Relaxed structures: PtCu

Films of PtCu with (110) faces were cut to different thicknesses. Each has the bulk's composition, and bare surfaces. The in-plane lattice was held at the bulk's, and all atoms relaxed.

PtCu (P4mm), relaxed in LDA (Quantum ESPRESSO):
{"group": "P4mm", "cell": {"a": 2.716, "c": 10.447}, "sites": [["Cu", "1a", 0, 0, 0.0159], ["Cu", "1b", 0.5, 0.5, 0.1592], ["Cu", "1b", 0.5, 0.5, 0.4915], ["Pt", "1a", 0, 0, 0.3243], ["Pt", "1a", 0, 0, 0.659], ["Pt", "1b", 0.5, 0.5, 0.8501]]}

The (110) surface of PtCu (P4mm), 3.9 Å film, relaxed in LDA (Quantum ESPRESSO):
12
Lattice="10.4482 0 0 0 3.8408 0 0 0 14.9296" pbc="T T F"
Cu 5.278 0 6.299
Pt 1.731 0 6.55
Pt 3.681 1.92 6.547
Cu 8.659 0 6.596
Pt 6.867 1.92 6.554
Cu 10.354 1.92 6.631
Cu 10.354 0 8.298
Cu 8.659 1.92 8.334
Pt 3.681 0 8.383
Pt 6.867 0 8.376
Pt 1.731 1.92 8.38
Cu 5.278 1.92 8.63

The (110) surface of PtCu (P4mm), 5.8 Å film, relaxed in LDA (Quantum ESPRESSO):
18
Lattice="10.4482 0 0 0 3.8408 0 0 0 16.8592" pbc="T T F"
Cu 5.306 0 6.48
Cu 8.766 0 6.535
Cu 10.303 1.92 6.524
Pt 1.597 0 6.567
Pt 3.555 1.92 6.571
Pt 7.039 1.92 6.555
Pt 3.593 0 8.43
Pt 7.056 0 8.43
Cu 10.271 0 8.43
Pt 1.537 1.92 8.43
Cu 5.318 1.92 8.43
Cu 8.797 1.92 8.43
Pt 1.597 0 10.292
Cu 8.766 0 10.324
Pt 3.555 1.92 10.288
Pt 7.039 1.92 10.304
Cu 10.303 1.92 10.335
Cu 5.306 0 10.379

The (110) surface of PtCu (P4mm), 7.7 Å film, relaxed in LDA (Quantum ESPRESSO):
24
Lattice="10.4482 0 0 0 3.8408 0 0 0 18.7888" pbc="T T F"
Cu 5.295 0 6.528
Cu 8.772 0 6.532
Cu 10.311 1.92 6.538
Pt 1.595 0 6.572
Pt 3.557 1.92 6.575
Pt 7.034 1.92 6.552
Pt 3.574 0 8.446
Pt 7.074 0 8.433
Cu 10.266 0 8.427
Pt 1.545 1.92 8.442
Cu 5.321 1.92 8.442
Cu 8.793 1.92 8.412
Pt 1.545 0 10.347
Cu 5.321 0 10.347
Pt 3.574 1.92 10.343
Cu 8.793 0 10.377
Pt 7.074 1.92 10.356
Cu 10.266 1.92 10.362
Pt 3.557 0 12.214
Pt 7.034 0 12.237
Pt 1.595 1.92 12.217
Cu 10.311 0 12.251
Cu 5.295 1.92 12.261
Cu 8.772 1.92 12.256
